Relaxed structures: PtIr2Cu3

Biaxial strain was applied to PtIr2Cu3 in the (0001) plane. Positive strain is tensile. The atoms and the rest of the lattice relaxed, so that the only stress is the imposed one.

PtIr2Cu3 (P-6m2), relaxed in rev-vdW-DF2 (VASP):
{"group": "P-6m2", "cell": {"a": 2.684, "c": 12.998}, "sites": [["Cu", "1a", 0, 0, 0], ["Cu", "2g", 0, 0, 0.3312], ["Ir", "2i", "2/3", "1/3", 0.1659], ["Pt", "1f", "2/3", "1/3", 0.5]]}

PtIr2Cu3 (P-6m2), relaxed in r2SCAN+SOC (our DFT code):
{"group": "P-6m2", "cell": {"a": 2.675, "c": 12.923}, "sites": [["Cu", "1a", 0, 0, 0], ["Cu", "2g", 0, 0, 0.3311], ["Ir", "2i", "2/3", "1/3", 0.1658], ["Pt", "1f", "2/3", "1/3", 0.5]]}

PtIr2Cu3 (P-6m2), relaxed in r2SCAN-L (VASP):
{"group": "P-6m2", "cell": {"a": 2.697, "c": 13.018}, "sites": [["Cu", "1a", 0, 0, 0], ["Cu", "2g", 0, 0, 0.331], ["Ir", "2i", "2/3", "1/3", 0.1658], ["Pt", "1f", "2/3", "1/3", 0.5]]}

PtIr2Cu3 (P-6m2), relaxed in HSE03 (our DFT code):
{"group": "P-6m2", "cell": {"a": 2.664, "c": 13.113}, "sites": [["Cu", "1a", 0, 0, 0], ["Cu", "2g", 0, 0, 0.3317], ["Ir", "2i", "2/3", "1/3", 0.1663], ["Pt", "1f", "2/3", "1/3", 0.5]]}

PtIr2Cu3 (P-6m2), relaxed in optB88-vdW (SIESTA):
{"group": "P-6m2", "cell": {"a": 2.696, "c": 13.123}, "sites": [["Cu", "1a", 0, 0, 0], ["Cu", "2g", 0, 0, 0.331], ["Ir", "2i", "2/3", "1/3", 0.1658], ["Pt", "1f", "2/3", "1/3", 0.5]]}

PtIr2Cu3 (P-6m2), +0.75% biaxial strain in the (0001) plane, relaxed in r2SCAN (our DFT code):
{"group": "P-6m2", "cell": {"a": 2.694, "c": 12.844}, "sites": [["Cu", "1a", 0, 0, 0], ["Cu", "2g", 0, 0, 0.3309], ["Ir", "2i", "2/3", "1/3", 0.1657], ["Pt", "1f", "2/3", "1/3", 0.5]]}

PtIr2Cu3 (P-6m2), +0.75% biaxial strain in the (0001) plane, relaxed in PBEsol (our DFT code):
{"group": "P-6m2", "cell": {"a": 2.681, "c": 12.793}, "sites": [["Cu", "1a", 0, 0, 0], ["Cu", "2g", 0, 0, 0.331], ["Ir", "2i", "2/3", "1/3", 0.1658], ["Pt", "1f", "2/3", "1/3", 0.5]]}

PtIr2Cu3 (P-6m2), +0.75% biaxial strain in the (0001) plane, relaxed in rev-vdW-DF2 (VASP):
{"group": "P-6m2", "cell": {"a": 2.704, "c": 12.918}, "sites": [["Cu", "1a", 0, 0, 0], ["Cu", "2g", 0, 0, 0.3312], ["Ir", "2i", "2/3", "1/3", 0.1658], ["Pt", "1f", "2/3", "1/3", 0.5]]}

PtIr2Cu3 (P-6m2), +0.75% biaxial strain in the (0001) plane, relaxed in r2SCAN+SOC (our DFT code):
{"group": "P-6m2", "cell": {"a": 2.695, "c": 12.845}, "sites": [["Cu", "1a", 0, 0, 0], ["Cu", "2g", 0, 0, 0.3311], ["Ir", "2i", "2/3", "1/3", 0.1658], ["Pt", "1f", "2/3", "1/3", 0.5]]}

PtIr2Cu3 (P-6m2), +0.75% biaxial strain in the (0001) plane, relaxed in r2SCAN-L (VASP):
{"group": "P-6m2", "cell": {"a": 2.718, "c": 12.936}, "sites": [["Cu", "1a", 0, 0, 0], ["Cu", "2g", 0, 0, 0.331], ["Ir", "2i", "2/3", "1/3", 0.1658], ["Pt", "1f", "2/3", "1/3", 0.5]]}

PtIr2Cu3 (P-6m2), +0.75% biaxial strain in the (0001) plane, relaxed in HSE03 (our DFT code):
{"group": "P-6m2", "cell": {"a": 2.684, "c": 13.046}, "sites": [["Cu", "1a", 0, 0, 0], ["Cu", "2g", 0, 0, 0.3315], ["Ir", "2i", "2/3", "1/3", 0.1662], ["Pt", "1f", "2/3", "1/3", 0.5]]}

PtIr2Cu3 (P-6m2), +0.75% biaxial strain in the (0001) plane, relaxed in HSE06 (our DFT code):
{"group": "P-6m2", "cell": {"a": 2.682, "c": 13.045}, "sites": [["Cu", "1a", 0, 0, 0], ["Cu", "2g", 0, 0, 0.3316], ["Ir", "2i", "2/3", "1/3", 0.1663], ["Pt", "1f", "2/3", "1/3", 0.5]]}

PtIr2Cu3 (P-6m2), +0.75% biaxial strain in the (0001) plane, relaxed in optB88-vdW (SIESTA):
{"group": "P-6m2", "cell": {"a": 2.716, "c": 13.043}, "sites": [["Cu", "1a", 0, 0, 0], ["Cu", "2g", 0, 0, 0.3311], ["Ir", "2i", "2/3", "1/3", 0.1659], ["Pt", "1f", "2/3", "1/3", 0.5]]}

PtIr2Cu3 (P-6m2), +1.5% biaxial strain in the (0001) plane, relaxed in r2SCAN (our DFT code):
{"group": "P-6m2", "cell": {"a": 2.714, "c": 12.763}, "sites": [["Cu", "1a", 0, 0, 0], ["Cu", "2g", 0, 0, 0.3309], ["Ir", "2i", "2/3", "1/3", 0.1657], ["Pt", "1f", "2/3", "1/3", 0.5]]}

PtIr2Cu3 (P-6m2), +1.5% biaxial strain in the (0001) plane, relaxed in PBEsol (our DFT code):
{"group": "P-6m2", "cell": {"a": 2.701, "c": 12.713}, "sites": [["Cu", "1a", 0, 0, 0], ["Cu", "2g", 0, 0, 0.3311], ["Ir", "2i", "2/3", "1/3", 0.1658], ["Pt", "1f", "2/3", "1/3", 0.5]]}

PtIr2Cu3 (P-6m2), +1.5% biaxial strain in the (0001) plane, relaxed in rev-vdW-DF2 (VASP):
{"group": "P-6m2", "cell": {"a": 2.724, "c": 12.837}, "sites": [["Cu", "1a", 0, 0, 0], ["Cu", "2g", 0, 0, 0.3311], ["Ir", "2i", "2/3", "1/3", 0.1658], ["Pt", "1f", "2/3", "1/3", 0.5]]}

PtIr2Cu3 (P-6m2), +1.5% biaxial strain in the (0001) plane, relaxed in r2SCAN+SOC (our DFT code):
{"group": "P-6m2", "cell": {"a": 2.715, "c": 12.765}, "sites": [["Cu", "1a", 0, 0, 0], ["Cu", "2g", 0, 0, 0.3311], ["Ir", "2i", "2/3", "1/3", 0.1658], ["Pt", "1f", "2/3", "1/3", 0.5]]}

PtIr2Cu3 (P-6m2), +1.5% biaxial strain in the (0001) plane, relaxed in r2SCAN-L (VASP):
{"group": "P-6m2", "cell": {"a": 2.738, "c": 12.855}, "sites": [["Cu", "1a", 0, 0, 0], ["Cu", "2g", 0, 0, 0.3309], ["Ir", "2i", "2/3", "1/3", 0.1657], ["Pt", "1f", "2/3", "1/3", 0.5]]}

PtIr2Cu3 (P-6m2), +1.5% biaxial strain in the (0001) plane, relaxed in HSE03 (our DFT code):
{"group": "P-6m2", "cell": {"a": 2.704, "c": 12.976}, "sites": [["Cu", "1a", 0, 0, 0], ["Cu", "2g", 0, 0, 0.3314], ["Ir", "2i", "2/3", "1/3", 0.1661], ["Pt", "1f", "2/3", "1/3", 0.5]]}

PtIr2Cu3 (P-6m2), +1.5% biaxial strain in the (0001) plane, relaxed in HSE06 (our DFT code):
{"group": "P-6m2", "cell": {"a": 2.702, "c": 12.975}, "sites": [["Cu", "1a", 0, 0, 0], ["Cu", "2g", 0, 0, 0.3314], ["Ir", "2i", "2/3", "1/3", 0.1662], ["Pt", "1f", "2/3", "1/3", 0.5]]}

PtIr2Cu3 (P-6m2), +1.5% biaxial strain in the (0001) plane, relaxed in optB88-vdW (SIESTA):
{"group": "P-6m2", "cell": {"a": 2.736, "c": 12.967}, "sites": [["Cu", "1a", 0, 0, 0], ["Cu", "2g", 0, 0, 0.331], ["Ir", "2i", "2/3", "1/3", 0.1658], ["Pt", "1f", "2/3", "1/3", 0.5]]}

PtIr2Cu3 (P-6m2), +2.25% biaxial strain in the (0001) plane, relaxed in r2SCAN (our DFT code):
{"group": "P-6m2", "cell": {"a": 2.734, "c": 12.68}, "sites": [["Cu", "1a", 0, 0, 0], ["Cu", "2g", 0, 0, 0.3309], ["Ir", "2i", "2/3", "1/3", 0.1657], ["Pt", "1f", "2/3", "1/3", 0.5]]}

PtIr2Cu3 (P-6m2), +2.25% biaxial strain in the (0001) plane, relaxed in PBEsol (our DFT code):
{"group": "P-6m2", "cell": {"a": 2.721, "c": 12.631}, "sites": [["Cu", "1a", 0, 0, 0], ["Cu", "2g", 0, 0, 0.3311], ["Ir", "2i", "2/3", "1/3", 0.1657], ["Pt", "1f", "2/3", "1/3", 0.5]]}

PtIr2Cu3 (P-6m2), +2.25% biaxial strain in the (0001) plane, relaxed in rev-vdW-DF2 (VASP):
{"group": "P-6m2", "cell": {"a": 2.745, "c": 12.754}, "sites": [["Cu", "1a", 0, 0, 0], ["Cu", "2g", 0, 0, 0.3311], ["Ir", "2i", "2/3", "1/3", 0.1658], ["Pt", "1f", "2/3", "1/3", 0.5]]}

PtIr2Cu3 (P-6m2), +2.25% biaxial strain in the (0001) plane, relaxed in r2SCAN+SOC (our DFT code):
{"group": "P-6m2", "cell": {"a": 2.735, "c": 12.684}, "sites": [["Cu", "1a", 0, 0, 0], ["Cu", "2g", 0, 0, 0.3311], ["Ir", "2i", "2/3", "1/3", 0.1657], ["Pt", "1f", "2/3", "1/3", 0.5]]}

PtIr2Cu3 (P-6m2), +2.25% biaxial strain in the (0001) plane, relaxed in r2SCAN-L (VASP):
{"group": "P-6m2", "cell": {"a": 2.758, "c": 12.773}, "sites": [["Cu", "1a", 0, 0, 0], ["Cu", "2g", 0, 0, 0.3309], ["Ir", "2i", "2/3", "1/3", 0.1657], ["Pt", "1f", "2/3", "1/3", 0.5]]}

PtIr2Cu3 (P-6m2), +2.25% biaxial strain in the (0001) plane, relaxed in HSE03 (our DFT code):
{"group": "P-6m2", "cell": {"a": 2.724, "c": 12.905}, "sites": [["Cu", "1a", 0, 0, 0], ["Cu", "2g", 0, 0, 0.3313], ["Ir", "2i", "2/3", "1/3", 0.166], ["Pt", "1f", "2/3", "1/3", 0.5]]}

PtIr2Cu3 (P-6m2), +2.25% biaxial strain in the (0001) plane, relaxed in HSE06 (our DFT code):
{"group": "P-6m2", "cell": {"a": 2.722, "c": 12.903}, "sites": [["Cu", "1a", 0, 0, 0], ["Cu", "2g", 0, 0, 0.3313], ["Ir", "2i", "2/3", "1/3", 0.1661], ["Pt", "1f", "2/3", "1/3", 0.5]]}

PtIr2Cu3 (P-6m2), +2.25% biaxial strain in the (0001) plane, relaxed in optB88-vdW (SIESTA):
{"group": "P-6m2", "cell": {"a": 2.757, "c": 12.888}, "sites": [["Cu", "1a", 0, 0, 0], ["Cu", "2g", 0, 0, 0.3311], ["Ir", "2i", "2/3", "1/3", 0.1658], ["Pt", "1f", "2/3", "1/3", 0.5]]}

PtIr2Cu3 (P-6m2), +2.25% biaxial strain in the (0001) plane, other dimensions held, relaxed in r2SCAN (our DFT code):
{"group": "P-6m2", "cell": {"a": 2.734, "c": 12.925}, "sites": [["Cu", "1a", 0, 0, 0], ["Cu", "2g", 0, 0, 0.3306], ["Ir", "2i", "2/3", "1/3", 0.1656], ["Pt", "1f", "2/3", "1/3", 0.5]]}

PtIr2Cu3 (P-6m2), +2.25% biaxial strain in the (0001) plane, other dimensions held, relaxed in PBEsol (our DFT code):
{"group": "P-6m2", "cell": {"a": 2.721, "c": 12.872}, "sites": [["Cu", "1a", 0, 0, 0], ["Cu", "2g", 0, 0, 0.3308], ["Ir", "2i", "2/3", "1/3", 0.1657], ["Pt", "1f", "2/3", "1/3", 0.5]]}

PtIr2Cu3 (P-6m2), +2.25% biaxial strain in the (0001) plane, other dimensions held, relaxed in rev-vdW-DF2 (VASP):
{"group": "P-6m2", "cell": {"a": 2.745, "c": 12.998}, "sites": [["Cu", "1a", 0, 0, 0], ["Cu", "2g", 0, 0, 0.3309], ["Ir", "2i", "2/3", "1/3", 0.1657], ["Pt", "1f", "2/3", "1/3", 0.5]]}

PtIr2Cu3 (P-6m2), +2.25% biaxial strain in the (0001) plane, other dimensions held, relaxed in r2SCAN+SOC (our DFT code):
{"group": "P-6m2", "cell": {"a": 2.735, "c": 12.923}, "sites": [["Cu", "1a", 0, 0, 0], ["Cu", "2g", 0, 0, 0.3308], ["Ir", "2i", "2/3", "1/3", 0.1657], ["Pt", "1f", "2/3", "1/3", 0.5]]}

PtIr2Cu3 (P-6m2), +2.25% biaxial strain in the (0001) plane, other dimensions held, relaxed in r2SCAN-L (VASP):
{"group": "P-6m2", "cell": {"a": 2.758, "c": 13.018}, "sites": [["Cu", "1a", 0, 0, 0], ["Cu", "2g", 0, 0, 0.3306], ["Ir", "2i", "2/3", "1/3", 0.1656], ["Pt", "1f", "2/3", "1/3", 0.5]]}

PtIr2Cu3 (P-6m2), +2.25% biaxial strain in the (0001) plane, other dimensions held, relaxed in HSE03 (our DFT code):
{"group": "P-6m2", "cell": {"a": 2.724, "c": 13.113}, "sites": [["Cu", "1a", 0, 0, 0], ["Cu", "2g", 0, 0, 0.3312], ["Ir", "2i", "2/3", "1/3", 0.1661], ["Pt", "1f", "2/3", "1/3", 0.5]]}

PtIr2Cu3 (P-6m2), +2.25% biaxial strain in the (0001) plane, other dimensions held, relaxed in HSE06 (our DFT code):
{"group": "P-6m2", "cell": {"a": 2.722, "c": 13.111}, "sites": [["Cu", "1a", 0, 0, 0], ["Cu", "2g", 0, 0, 0.3312], ["Ir", "2i", "2/3", "1/3", 0.1662], ["Pt", "1f", "2/3", "1/3", 0.5]]}

PtIr2Cu3 (P-6m2), +2.25% biaxial strain in the (0001) plane, other dimensions held, relaxed in optB88-vdW (SIESTA):
{"group": "P-6m2", "cell": {"a": 2.757, "c": 13.123}, "sites": [["Cu", "1a", 0, 0, 0], ["Cu", "2g", 0, 0, 0.3307], ["Ir", "2i", "2/3", "1/3", 0.1657], ["Pt", "1f", "2/3", "1/3", 0.5]]}
